Relaxed structures: ZnP2

Films of ZnP2 with (001) faces were cut to different thicknesses. Each has the bulk's composition, and bare surfaces. The in-plane lattice was held at the bulk's, and all atoms relaxed.

ZnP2 (P43212), relaxed in PBEsol (VASP):
{"group": "P4_32_12", "cell": {"a": 5.027, "c": 18.369}, "sites": [["P", "8b", 0.0065, 0.9805, 0.8759], ["P", "8b", 0.1801, 0.3027, 0.8088], ["Zn", "8b", 0.136, 0.6539, 0.0505]]}

The (001) surface of ZnP2 (P43212), 4.6 Å film, relaxed in PBEsol (VASP):
6
Lattice="5.027 0 0 0 5.027 0 0 0 15.7384" pbc="T T F"
P 4.025 1.449 6.475
Zn 0.561 3.116 6.928
P 0.037 0.133 7.853
P 2.551 2.381 7.886
Zn 3.075 4.425 8.811
P 1.511 1.064 9.263

The (001) surface of ZnP2 (P43212), 9.2 Å film, relaxed in PBEsol (VASP):
12
Lattice="5.027 0 0 0 5.027 0 0 0 20.3323" pbc="T T F"
P 3.9 1.451 6.473
Zn 0.46 3.097 6.916
P 4.884 0.086 7.847
P 2.472 2.432 7.878
P 1.519 0.9 9.085
Zn 3.187 4.235 9.238
Zn 0.792 1.84 11.094
P 4.127 3.508 11.247
P 4.941 0.143 12.485
P 2.595 2.555 12.454
Zn 1.93 4.567 13.416
P 3.576 1.127 13.859

The (001) surface of ZnP2 (P43212), 13.8 Å film, relaxed in PBEsol (VASP):
18
Lattice="5.027 0 0 0 5.027 0 0 0 24.9261" pbc="T T F"
P 3.897 1.495 6.471
Zn 0.46 3.139 6.912
P 4.881 0.128 7.843
P 2.469 2.475 7.878
P 1.515 0.941 9.083
Zn 3.185 4.279 9.237
Zn 0.777 1.868 11.093
P 4.119 3.54 11.245
P 2.547 2.647 12.45
P 4.994 0.134 12.476
P 3.421 1.027 13.681
Zn 1.737 4.381 13.833
Zn 4.355 1.765 15.689
P 0.998 3.454 15.844
P 0.045 4.988 17.048
P 2.659 2.641 17.083
Zn 2.054 0.626 18.014
P 3.643 4.009 18.455

The (001) surface of ZnP2 (P43212), 18.4 Å film, relaxed in PBEsol (VASP):
24
Lattice="5.027 0 0 0 5.027 0 0 0 29.52" pbc="T T F"
P 3.935 1.477 6.471
Zn 0.497 3.12 6.913
P 4.919 0.11 7.842
P 2.507 2.458 7.877
P 1.553 0.925 9.082
Zn 3.223 4.263 9.236
Zn 0.813 1.855 11.09
P 4.156 3.528 11.245
P 2.581 2.637 12.447
P 0.001 0.124 12.476
P 3.454 1.017 13.679
Zn 1.772 4.37 13.831
Zn 4.37 1.772 15.689
P 1.017 3.454 15.841
P 0.124 0.001 17.044
P 2.637 2.581 17.073
P 3.528 4.156 18.275
Zn 1.855 0.813 18.43
Zn 4.263 3.223 20.284
P 0.925 1.553 20.438
P 2.458 2.507 21.643
P 0.11 4.919 21.678
Zn 3.12 0.497 22.607
P 1.477 3.935 23.049
